Relaxed structures: La2Ga2Sn

One point defect at a time was put into La2Ga2Sn: Ga vacancy; La-on-Ga antisite; Sn vacancy. The perfect cell has 30 atoms. Its lattice was held, and the atoms relaxed.

A neutral Ga vacancy in La2Ga2Sn (P4/mbm), 30-atom cell, relaxed in r2SCAN (doubtful: the result may have an error that comes from the set-up or the analysis):
{"group": "Amm2", "cell": {"a": 14.066, "b": 10.617, "c": 10.617}, "sites": [["Ga", "2a", 0, 0, 0.1135], ["Ga", "4c", 0.3314, 0, 0.8777], ["Ga", "4c", 0.3325, 0, 0.1195], ["Ga", "4d", 0, 0.1212, 0.5029], ["Ga", "8f", 0.3312, 0.1206, 0.5045], ["La", "2b", 0.5, 0, 0.3262], ["La", "2b", 0.5, 0, 0.6754], ["La", "4c", 0.1606, 0, 0.6782], ["La", "4c", 0.1677, 0, 0.3239], ["La", "4e", 0.5, 0.1748, 0], ["La", "8f", 0.1644, 0.1751, 0.9969], ["Sn", "4d", 0, 0.2406, 0.2493], ["Sn", "8f", 0.3321, 0.2497, 0.2497]]}

A neutral Ga vacancy in La2Ga2Sn (P4/mbm), 30-atom cell, relaxed in PBEsol (doubtful: the result may have an error that comes from the set-up or the analysis):
{"group": "Amm2", "cell": {"a": 13.845, "b": 10.472, "c": 10.472}, "sites": [["Ga", "2a", 0, 0, 0.1127], ["Ga", "4c", 0.3325, 0, 0.1206], ["Ga", "4c", 0.3326, 0, 0.8768], ["Ga", "4d", 0, 0.1223, 0.5018], ["Ga", "8f", 0.3307, 0.1216, 0.5043], ["La", "2b", 0.5, 0, 0.3267], ["La", "2b", 0.5, 0, 0.675], ["La", "4c", 0.1601, 0, 0.6801], ["La", "4c", 0.1673, 0, 0.3241], ["La", "4e", 0.5, 0.1751, 0.0003], ["La", "8f", 0.1644, 0.1743, 0.9963], ["Sn", "4d", 0, 0.242, 0.249], ["Sn", "8f", 0.3319, 0.2495, 0.25]]}

A neutral La-on-Ga antisite in La2Ga2Sn (P4/mbm), 30-atom cell, relaxed in r2SCAN (doubtful: the result may have an error that comes from the set-up or the analysis):
{"group": "Amm2", "cell": {"a": 14.066, "b": 10.617, "c": 10.617}, "sites": [["Ga", "2a", 0, 0, 0.1102], ["Ga", "4c", 0.3324, 0, 0.1224], ["Ga", "4c", 0.3374, 0, 0.8828], ["Ga", "4d", 0, 0.1203, 0.5155], ["Ga", "8f", 0.3397, 0.1212, 0.4987], ["La", "2a", 0, 0, 0.824], ["La", "2b", 0.5, 0, 0.3233], ["La", "2b", 0.5, 0, 0.6783], ["La", "4c", 0.171, 0, 0.3308], ["La", "4c", 0.1844, 0, 0.6694], ["La", "4e", 0.5, 0.1745, 0.0028], ["La", "8f", 0.1721, 0.1792, 0.0035], ["Sn", "4d", 0, 0.2175, 0.2495], ["Sn", "8f", 0.3349, 0.2476, 0.2523]]}

A neutral La-on-Ga antisite in La2Ga2Sn (P4/mbm), 30-atom cell, relaxed in PBEsol (doubtful: the result may have an error that comes from the set-up or the analysis):
{"group": "Amm2", "cell": {"a": 13.845, "b": 10.472, "c": 10.472}, "sites": [["Ga", "2a", 0, 0, 0.1336], ["Ga", "4c", 0.3331, 0, 0.1206], ["Ga", "4c", 0.336, 0, 0.8773], ["Ga", "4d", 0, 0.1249, 0.5058], ["Ga", "8f", 0.3363, 0.1216, 0.5023], ["La", "2a", 0, 0, 0.8644], ["La", "2b", 0.5, 0, 0.3238], ["La", "2b", 0.5, 0, 0.677], ["La", "4c", 0.1692, 0, 0.6726], ["La", "4c", 0.1729, 0, 0.3273], ["La", "4e", 0.5, 0.1749, 0.0011], ["La", "8f", 0.1713, 0.179, 0.9967], ["Sn", "4d", 0, 0.2316, 0.2478], ["Sn", "8f", 0.3334, 0.2489, 0.2501]]}

A neutral Sn vacancy in La2Ga2Sn (P4/mbm), 30-atom cell, relaxed in r2SCAN:
{"group": "P4/m", "cell": {"a": 7.507, "c": 14.066}, "sites": [["Ga", "4j", 0.1203, 0.3724, 0], ["Ga", "8l", 0.1217, 0.3788, 0.3331], ["La", "4k", 0.1735, 0.6764, 0.5], ["La", "8l", 0.1747, 0.6707, 0.1656], ["Sn", "1c", 0.5, 0.5, 0], ["Sn", "2g", 0, 0, 0.3263], ["Sn", "2h", 0.5, 0.5, 0.3327]]}

A neutral Sn vacancy in La2Ga2Sn (P4/mbm), 30-atom cell, relaxed in PBEsol:
{"group": "P4/m", "cell": {"a": 7.405, "c": 13.845}, "sites": [["Ga", "4j", 0.1214, 0.3699, 0], ["Ga", "8l", 0.1229, 0.3777, 0.3333], ["La", "4k", 0.1734, 0.6767, 0.5], ["La", "8l", 0.1744, 0.6703, 0.1665], ["Sn", "1c", 0.5, 0.5, 0], ["Sn", "2g", 0, 0, 0.3271], ["Sn", "2h", 0.5, 0.5, 0.3332]]}
